Relaxed structures: SrCuO2

Superlattices of SrCuO2 and SrFeO2 were built with (001) interfaces. Each has n planes of Cu and then n of Fe, and n was varied. Each stands free: its atoms and lattice relaxed, so the two kinds of layer share one in-plane lattice. The two pure crystals are given unstrained, in the same structure.

Sr2FeCuO4 (Amm2), 1 + 1 superlattice, spin-polarized, relaxed in PBEsol:
{"group": "Amm2", "cell": {"a": 3.893, "b": 3.586, "c": 16.106}, "sites": [["Cu", "2a", 0, 0, 0.4373], ["Fe", "2b", 0.5, 0, 0.5618], ["O", "2a", 0, 0, 0.3179], ["O", "2a", 0, 0, 0.5583], ["O", "2b", 0.5, 0, 0.447], ["O", "2b", 0.5, 0, 0.676], ["Sr", "2a", 0, 0, 0.1678], ["Sr", "2b", 0.5, 0, 0.8339]]}

Sr2FeCuO4 (C2/m), 2 + 2 superlattice, spin-polarized, not the ground state, relaxed in PBEsol:
{"group": "C2/m", "cell": {"a": 15.347, "b": 3.61, "c": 8.535, "beta": 91.45}, "sites": [["Cu", "4i", 0.0584, 0.5, 0.1205], ["Fe", "4i", 0.0638, 0.5, 0.6198], ["O", "4i", 0.0565, 0.5, 0.8299], ["O", "4i", 0.0579, 0.5, 0.4054], ["O", "4i", 0.1782, 0.5, 0.117], ["O", "4i", 0.1799, 0.5, 0.625], ["Sr", "4i", 0.1631, 0, 0.8855], ["Sr", "4i", 0.1635, 0, 0.3569]]}

SrFeO2 (Cmcm), spin-polarized, relaxed in r2SCAN:
{"group": "Cmcm", "cell": {"a": 3.624, "b": 16.631, "c": 3.97}, "sites": [["Fe", "4c", 0, 0.4364, 0.75], ["O", "4c", 0, 0.3194, 0.75], ["O", "4c", 0, 0.4425, 0.25], ["Sr", "4c", 0, 0.1698, 0.75]]}

SrFeO2 (Cmcm), spin-polarized, relaxed in PBEsol (doubtful):
{"group": "Cmcm", "cell": {"a": 3.621, "b": 15.999, "c": 3.832}, "sites": [["Fe", "4c", 0, 0.4396, 0.75], ["O", "4c", 0, 0.3225, 0.75], ["O", "4c", 0, 0.4424, 0.25], ["Sr", "4c", 0, 0.1671, 0.75]]}
